Computed properties of ZrSi3S8 (P-3m1)

ZrSi3S8 was modelled from SiS2 (P-3m1) by replacing 25% of the Si by Zr in an ordered pattern.

Structure relaxed by r2SCAN+D3(BJ) in our DFT code. Also run on that structure: evGW0@r2SCAN (VASP). Relaxed separately: rVV10 (our DFT code).

Computing times, on virtual CPUs of a shared AMD EPYC server
Method | k-points | One run
r2SCAN+D3(BJ) (our DFT code) | 5×5×5 | 53 s on 1 CPU
r2SCAN+D3(BJ) (VASP) | 5×5×5 | not given
rVV10 (our DFT code) | 5×5×5 | 39 s on 1 CPU
r2SCAN+rVV10 (our DFT code) | 5×5×5 | 34 s on 1 CPU
HSE06+D3(BJ) (VASP) | 6×6×6 | not given
evGW0@r2SCAN (VASP) | 2×2×2 | not given
One run is the wall time to compute the 12-atom cell from scratch, at fixed geometry with those k-points, plus any analysis of its bands, orbitals and charges, which differs between methods. HSE06+D3(BJ) (VASP) takes its exact exchange from every second k-point along each axis.

The evGW0@r2SCAN gap is rough, as its basis and k-mesh aren't fully converged. The formation energy's elemental references include the S8 molecule.

The crystal is trigonal (P-3m1). Its primitive cell in POSCAR format:
ZrSi3S8
1.0
0 0 5.8337
6.78 0 0
3.39 5.8716 0
Zr Si S
1 3 8
Direct
0 0 0
0 0 0.5
0 0.5 0
0 0.5 0.5
0.2361 0.8215 0.3569
0.2361 0.8215 0.8215
0.2188 0.3333 0.3333
0.2361 0.3569 0.8215
0.7639 0.1785 0.1785
0.7639 0.1785 0.6431
0.7639 0.6431 0.1785
0.7812 0.6667 0.6667

Zr has 6 S at 2.51 Å; Si has 6 S at 2.34 Å.

At 0 K, rVV10 finds it unstable, with imaginary vibration at the zone centre (down to 68i cm⁻¹).

Property | r2SCAN+D3(BJ) | evGW0@r2SCAN | rVV10
Band gap (eV) | 0.53 | 1.27 | 0.27
Formation energy (eV/atom) | −0.900 | n/a | −0.773
Volume per atom (Å³) | 19.35 | n/a | 19.88
Bulk modulus (GPa) | 42 | n/a | 42
Harmonic-mean electron mass (m_e) | 0.365 | n/a | n/a
Shear modulus (GPa) | 27 | n/a | 23

In r2SCAN+D3(BJ) the gap is direct in this ordered cell; the valence edge is mainly S p; the conduction edge is mainly Zr d and Si s. G0W0@PBEsol in the program VASP has no result, as it needs a gap in the underlying bands, and they have none.